Relaxed structures: W4Mo3N7

The amount of Nb in W4Mo3N7 was varied, by putting it in place of one Mo atom (site 2 of 2) in cells of 42 and 28 atoms. In each cell the atoms and the lattice relaxed.

W4Mo3N7 (P-6m2), relaxed in PBEsol (Quantum ESPRESSO):
{"group": "P-6m2", "cell": {"a": 2.845, "c": 19.998}, "sites": [["Mo", "1a", 0, 0, 0], ["Mo", "2g", 0, 0, 0.2854], ["N", "1f", "2/3", "1/3", 0.5], ["N", "2i", "2/3", "1/3", 0.0732], ["N", "2i", "2/3", "1/3", 0.2117], ["N", "2i", "2/3", "1/3", 0.3592], ["W", "2g", 0, 0, 0.1426], ["W", "2g", 0, 0, 0.4281]]}

Nb substituting for Mo (site 2 of 2) in W4Mo3N7 (P-6m2), 11.1% Nb, relaxed in r2SCAN (VASP):
{"group": "P-62m", "cell": {"a": 4.966, "c": 20.163}, "sites": [["Mo", "2c", "1/3", "2/3", 0], ["Mo", "2e", 0, 0, 0.2858], ["Mo", "4h", "1/3", "2/3", 0.2856], ["N", "3g", 0, 0.6668, 0.5], ["N", "6i", 0, 0.6666, 0.3606], ["N", "6i", 0, 0.6668, 0.2107], ["N", "6i", 0, 0.6669, 0.0732], ["Nb", "1a", 0, 0, 0], ["W", "2e", 0, 0, 0.1428], ["W", "2e", 0, 0, 0.4284], ["W", "4h", "1/3", "2/3", 0.1427], ["W", "4h", "1/3", "2/3", 0.4285]]}

Nb substituting for Mo (site 2 of 2) in W4Mo3N7 (P-6m2), 11.1% Nb, relaxed in PBEsol (Quantum ESPRESSO):
{"group": "P-62m", "cell": {"a": 4.937, "c": 19.986}, "sites": [["Mo", "2c", "1/3", "2/3", 0], ["Mo", "2e", 0, 0, 0.2857], ["Mo", "4h", "1/3", "2/3", 0.2856], ["N", "3g", 0, 0.6668, 0.5], ["N", "6i", 0, 0.6663, 0.0729], ["N", "6i", 0, 0.6667, 0.3595], ["N", "6i", 0, 0.6669, 0.2117], ["Nb", "1a", 0, 0, 0], ["W", "2e", 0, 0, 0.143], ["W", "2e", 0, 0, 0.4282], ["W", "4h", "1/3", "2/3", 0.1429], ["W", "4h", "1/3", "2/3", 0.4283]]}

Nb substituting for Mo (site 2 of 2) in W4Mo3N7 (P-6m2), 16.7% Nb, relaxed in r2SCAN (VASP):
{"group": "P-6m2", "cell": {"a": 2.868, "c": 40.357}, "sites": [["Mo", "1b", 0, 0, 0.5], ["Mo", "2g", 0, 0, 0.1433], ["Mo", "2g", 0, 0, 0.3575], ["N", "2i", "2/3", "1/3", 0.0369], ["N", "2i", "2/3", "1/3", 0.1055], ["N", "2i", "2/3", "1/3", 0.1809], ["N", "2i", "2/3", "1/3", 0.2505], ["N", "2i", "2/3", "1/3", 0.3201], ["N", "2i", "2/3", "1/3", 0.3947], ["N", "2i", "2/3", "1/3", 0.4632], ["Nb", "1a", 0, 0, 0], ["W", "2g", 0, 0, 0.0718], ["W", "2g", 0, 0, 0.2147], ["W", "2g", 0, 0, 0.2862], ["W", "2g", 0, 0, 0.4289]]}

Nb substituting for Mo (site 2 of 2) in W4Mo3N7 (P-6m2), 16.7% Nb, relaxed in PBEsol (Quantum ESPRESSO):
{"group": "P-6m2", "cell": {"a": 2.852, "c": 40.008}, "sites": [["Mo", "1b", 0, 0, 0.5], ["Mo", "2g", 0, 0, 0.1433], ["Mo", "2g", 0, 0, 0.3576], ["N", "2i", "2/3", "1/3", 0.0369], ["N", "2i", "2/3", "1/3", 0.1061], ["N", "2i", "2/3", "1/3", 0.1803], ["N", "2i", "2/3", "1/3", 0.2505], ["N", "2i", "2/3", "1/3", 0.3207], ["N", "2i", "2/3", "1/3", 0.3943], ["N", "2i", "2/3", "1/3", 0.4635], ["Nb", "1a", 0, 0, 0], ["W", "2g", 0, 0, 0.072], ["W", "2g", 0, 0, 0.2146], ["W", "2g", 0, 0, 0.2864], ["W", "2g", 0, 0, 0.4288]]}
